Relaxed structures: GaAs

The outermost plane of As on both faces of a (110) film of GaAs was replaced by N, P or Sb. The film has 10 atoms in its cell. They relaxed, at the in-plane lattice that an earlier step gave it.

A (110) film of GaAs, about 10 Å thick, relaxed in PBEsol (VASP):
10
Lattice="5.6897 0 0 0 4.0233 0 0 0 21.006" pbc="T T F"
As 4.335 0 6.281
Ga 3.154 2.012 6.971
Ga 5.548 0 8.437
As 1.284 2.012 8.51
As 4.178 0 10.503
Ga 2.74 2.012 10.503
As 1.284 2.012 12.496
Ga 5.548 0 12.569
Ga 3.154 2.012 14.035
As 4.335 0 14.725

A (110) film of GaAs, about 10 Å thick, with N for the outermost As, relaxed in PBEsol (VASP):
10
Lattice="5.6897 0 0 0 4.0233 0 0 0 21.5197" pbc="T T F"
N 4.047 0 7.378
Ga 3.44 2.012 7.415
Ga 5.514 0 8.599
As 1.302 2.012 8.687
As 4.239 0 10.76
Ga 2.717 2.012 10.76
As 1.302 2.012 12.833
Ga 5.514 0 12.921
N 4.047 0 14.141
Ga 3.44 2.012 14.105

A (110) film of GaAs, about 10 Å thick, with P for the outermost As, relaxed in PBEsol (VASP):
10
Lattice="5.6897 0 0 0 4.0233 0 0 0 21.5197" pbc="T T F"
P 4.294 0 6.682
Ga 3.203 2.012 7.273
Ga 5.546 0 8.688
As 1.282 2.012 8.754
As 4.18 0 10.76
Ga 2.733 2.012 10.76
Ga 5.546 0 12.831
As 1.282 2.012 12.765
Ga 3.203 2.012 14.247
P 4.294 0 14.838

A (110) film of GaAs, about 10 Å thick, with Sb for the outermost As, relaxed in PBEsol (VASP):
10
Lattice="5.6897 0 0 0 4.0233 0 0 0 21.5197" pbc="T T F"
Sb 4.396 0 6.285
Ga 3.054 2.012 7.155
Ga 5.559 0 8.694
As 1.292 2.012 8.794
As 4.19 0 10.76
Ga 2.768 2.012 10.76
As 1.292 2.012 12.726
Ga 5.559 0 12.825
Ga 3.054 2.012 14.365
Sb 4.396 0 15.234
